Relaxed structures: Sr4As2O

Films of Sr4As2O with (100) faces were cut to different thicknesses. Each has the bulk's composition, and bare surfaces. Indices refer to the conventional cell of the ordered crystal (I4/mmm). The in-plane lattice was held at the bulk's, and all atoms relaxed.

Sr4As2O (I4/mmm), relaxed in PBEsol (VASP):
{"group": "I4/mmm", "cell": {"a": 4.817, "c": 16.205}, "sites": [["As", "4e", 0, 0, 0.1359], ["O", "2b", 0, 0, 0.5], ["Sr", "4c", 0, 0.5, 0], ["Sr", "4e", 0, 0, 0.3268]]}

The (100) surface of Sr4As2O (I4/mmm), 4.8 Å film, relaxed in PBEsol (VASP):
14
Lattice="16.2046 0 0 0 4.8171 0 0 0 15.4086" pbc="T T F"
Sr 0 0 6.344
Sr 8.102 0 6.436
O 0 2.409 6.514
Sr 2.823 2.409 6.769
Sr 13.382 2.409 6.769
As 5.921 2.409 6.951
As 10.283 2.409 6.951
As 2.181 0 8.458
As 14.023 0 8.458
Sr 5.28 0 8.64
Sr 10.925 0 8.64
O 8.102 0 8.894
Sr 0 2.409 8.972
Sr 8.102 2.409 9.064

The (100) surface of Sr4As2O (I4/mmm), 7.2 Å film, relaxed in PBEsol (VASP):
21
Lattice="16.2046 0 0 0 4.8171 0 0 0 17.8172" pbc="T T F"
Sr 0 0 6.302
Sr 8.102 0 6.275
O 0 2.409 6.495
As 5.914 2.409 6.712
As 10.291 2.409 6.712
Sr 2.981 2.409 6.86
Sr 13.224 2.409 6.86
As 2.173 0 8.909
Sr 5.543 0 8.909
O 8.102 0 8.909
Sr 10.662 0 8.909
As 14.032 0 8.909
Sr 0 2.409 8.909
Sr 8.102 2.409 8.909
Sr 2.981 2.409 10.958
Sr 13.224 2.409 10.958
As 5.914 2.409 11.106
As 10.291 2.409 11.106
O 0 2.409 11.322
Sr 0 0 11.515
Sr 8.102 0 11.543

The (100) surface of Sr4As2O (I4/mmm), 9.6 Å film, relaxed in PBEsol (VASP):
28
Lattice="16.2046 0 0 0 4.8171 0 0 0 20.2258" pbc="T T F"
Sr 0 0 6.243
O 0 2.409 6.293
Sr 8.102 0 6.453
Sr 2.991 2.409 6.804
Sr 13.214 2.409 6.804
As 5.922 2.409 6.958
As 10.283 2.409 6.958
As 2.171 0 8.58
As 14.033 0 8.58
Sr 0 2.409 8.739
Sr 5.395 0 8.923
Sr 10.809 0 8.923
O 8.102 0 9.032
Sr 8.102 2.409 9.046
Sr 0 0 11.179
O 0 2.409 11.193
Sr 2.707 2.409 11.303
Sr 13.498 2.409 11.303
Sr 8.102 0 11.487
As 5.931 2.409 11.646
As 10.274 2.409 11.646
As 2.181 0 13.268
As 14.024 0 13.268
Sr 5.111 0 13.422
Sr 11.093 0 13.422
Sr 0 2.409 13.773
O 8.102 0 13.933
Sr 8.102 2.409 13.983

The (100) surface of Sr4As2O (I4/mmm), 12.0 Å film, relaxed in PBEsol (VASP):
35
Lattice="16.2046 0 0 0 4.8171 0 0 0 22.6344" pbc="T T F"
Sr 8.102 0 6.263
Sr 0 0 6.367
O 0 2.409 6.466
As 5.894 2.409 6.748
As 10.311 2.409 6.748
Sr 2.988 2.409 6.925
Sr 13.216 2.409 6.925
As 2.176 0 8.846
O 8.102 0 8.834
As 14.029 0 8.846
Sr 5.469 0 8.877
Sr 10.736 0 8.877
Sr 0 2.409 8.878
Sr 8.102 2.409 8.858
Sr 0 0 11.317
Sr 8.102 0 11.317
O 0 2.409 11.317
Sr 2.893 2.409 11.317
As 5.91 2.409 11.317
As 10.295 2.409 11.317
Sr 13.311 2.409 11.317
As 2.176 0 13.789
Sr 5.469 0 13.758
O 8.102 0 13.8
Sr 10.736 0 13.758
As 14.029 0 13.789
Sr 0 2.409 13.756
Sr 8.102 2.409 13.776
Sr 2.988 2.409 15.71
Sr 13.216 2.409 15.71
As 5.894 2.409 15.886
As 10.311 2.409 15.886
O 0 2.409 16.168
Sr 0 0 16.267
Sr 8.102 0 16.371
